Relaxed structures: OsSi

In OsSi, every Os atom was replaced by Fe or Ru. Each began in the structure of OsSi, and the atoms and the lattice relaxed within its symmetry.

FeSi (P213), held on the lattice of OsSi, spin-polarized, relaxed in PBEsol (VASP):
{"group": "P2_13", "cell": {"a": 4.749}, "sites": [["Fe", "4a", 0.1248, 0.1248, 0.1248], ["Si", "4a", 0.1608, 0.3392, 0.6608]]}
